Relaxed structures: Ge2Sb2Te5

The Ge and Sb atoms of Ge2Sb2Te5 were arranged in different patterns on the sites that they share. All patterns used one cell of 18 atoms with 8 of these sites, and the atoms and the lattice relaxed.

Ge2Sb2Te5 (P1), relaxed in PBEsol (VASP):
18
Lattice="-0.0372 -3.0373 6.6939 -6.681 2.9751 0.0173 -6.7142 -6.0454 -6.6357" pbc="T T T"
Ge -10.93 -3.159 -5.35
Te -8.039 -3.032 -4.026
Sb -8.048 -6.114 -3.785
Sb -5.256 -3.084 -2.744
Te -11.962 -3.067 -2.612
Te -9.36 -5.921 -1.186
Te -2.644 -2.867 -1.224
Te -6.746 -9.024 0.041
Te -6.711 -2.995 0.021
Ge -6.823 -6.193 0.142
Ge -6.787 -0.164 0.121
Te -4.014 0.054 1.23
Te -4.05 -5.975 1.25
Ge -4.251 -3.143 1.306
Te -8.041 -0.041 2.648
Sb -8.05 -3.123 2.888
Sb -5.258 -0.092 3.93
Te -5.283 -3.05 4.044

Ge2Sb2Te5 (P1), relaxed in PBE (CP2K):
18
Lattice="-0.2126 -3.1449 6.8522 -6.9095 2.9177 0.1177 -7.0552 -6.4023 -6.6834" pbc="T T T"
Ge -11.515 -3.585 -5.175
Te -8.307 -3.324 -4.068
Sb -8.587 -6.423 -3.715
Sb -5.606 -3.401 -2.743
Te -12.475 -3.429 -2.506
Te -2.705 -2.913 -1.267
Te -9.794 -6.227 -1.124
Te -7.009 -3.26 0.098
Ge -7.371 -6.666 0.195
Te -14.098 -6.574 0.241
Ge -7.192 -0.433 0.17
Te -4.347 -6.22 1.436
Te -4.168 0.012 1.41
Ge -4.639 -3.416 1.534
Te -8.34 -0.237 2.759
Sb -8.62 -3.335 3.112
Sb -5.64 -0.314 4.084
Te -5.599 -3.259 4.203

Ge2Sb2Te5 (P-1), relaxed in PBE (CP2K) (doubtful: the cells may differ in a second way, such as a distortion that only some of them made, so their differences needn't come from the stated change):
{"group": "P-1", "cell": {"a": 6.19, "b": 7.482, "c": 7.529, "alpha": 80.14, "beta": 66.67, "gamma": 65.97}, "sites": [["Ge", "2i", 0.4503, 0.2759, 0.867], ["Sb", "2i", 0.208, 0.8855, 0.7214], ["Te", "1h", 0.5, 0.5, 0.5], ["Te", "2i", 0.106, 0.6967, 0.1078], ["Te", "2i", 0.3035, 0.1018, 0.2918]]}

Ge2Sb2Te5 (P-1), P-1 order with 61% unlike pairs, relaxed in PBEsol (VASP):
{"group": "P-1", "cell": {"a": 7.329, "b": 7.343, "c": 11.206, "alpha": 102.76, "beta": 108.87, "gamma": 99.56}, "sites": [["Ge", "2i", 0.2199, 0.7733, 0.651], ["Ge", "2i", 0.3789, 0.7582, 0.0392], ["Sb", "2i", 0.2168, 0.2631, 0.1467], ["Sb", "2i", 0.3849, 0.2632, 0.5431], ["Te", "1b", 0, 0, 0.5], ["Te", "1c", 0, 0.5, 0], ["Te", "2i", 0.1875, 0.5096, 0.4005], ["Te", "2i", 0.2082, 0.9978, 0.898], ["Te", "2i", 0.3862, 0.5019, 0.8025], ["Te", "2i", 0.3992, 0.994, 0.2958]]}

Ge2Sb2Te5 (P-1), P-1 order with 61% unlike pairs, relaxed in PBE (CP2K):
{"group": "P-1", "cell": {"a": 7.525, "b": 7.538, "c": 11.513, "alpha": 102.96, "beta": 108.7, "gamma": 99.4}, "sites": [["Ge", "2i", 0.2267, 0.7796, 0.6487], ["Ge", "2i", 0.3703, 0.7612, 0.0337], ["Sb", "2i", 0.2226, 0.2672, 0.1438], ["Sb", "2i", 0.3803, 0.2633, 0.5409], ["Te", "1b", 0, 0, 0.5], ["Te", "1c", 0, 0.5, 0], ["Te", "2i", 0.1976, 0.5099, 0.4039], ["Te", "2i", 0.2074, 0.9973, 0.9], ["Te", "2i", 0.3902, 0.5064, 0.8025], ["Te", "2i", 0.4014, 0.999, 0.2969]]}

Ge2Sb2Te5 (P-1), P-1 order with 50% unlike pairs, relaxed in PBEsol (VASP):
{"group": "P-1", "cell": {"a": 7.336, "b": 7.34, "c": 11.204, "alpha": 102.76, "beta": 109.08, "gamma": 99.41}, "sites": [["Ge", "2i", 0.2326, 0.5082, 0.4055], ["Ge", "2i", 0.3997, 0.0232, 0.2939], ["Sb", "2i", 0.2067, 0.0235, 0.8942], ["Sb", "2i", 0.3653, 0.5005, 0.7867], ["Te", "2i", 0.0194, 0.7523, 0.2591], ["Te", "2i", 0.1932, 0.7531, 0.6394], ["Te", "2i", 0.2029, 0.256, 0.1565], ["Te", "2i", 0.3874, 0.7489, 0.0547], ["Te", "2i", 0.3992, 0.2478, 0.5446]]}

Ge2Sb2Te5 (P-1), P-1 order with 50% unlike pairs, relaxed in PBE (CP2K):
{"group": "P-1", "cell": {"a": 7.589, "b": 7.596, "c": 11.522, "alpha": 103.19, "beta": 108.78, "gamma": 99.0}, "sites": [["Ge", "2i", 0.0997, 0.84, 0.0947], ["Ge", "2i", 0.2474, 0.8805, 0.7858], ["Sb", "2i", 0.1391, 0.317, 0.6096], ["Sb", "2i", 0.2923, 0.4251, 0.286], ["Te", "2i", 0.0968, 0.0456, 0.3434], ["Te", "2i", 0.1031, 0.5574, 0.8544], ["Te", "2i", 0.2873, 0.1417, 0.0427], ["Te", "2i", 0.3023, 0.6585, 0.5568], ["Te", "2i", 0.4923, 0.7443, 0.2393]]}
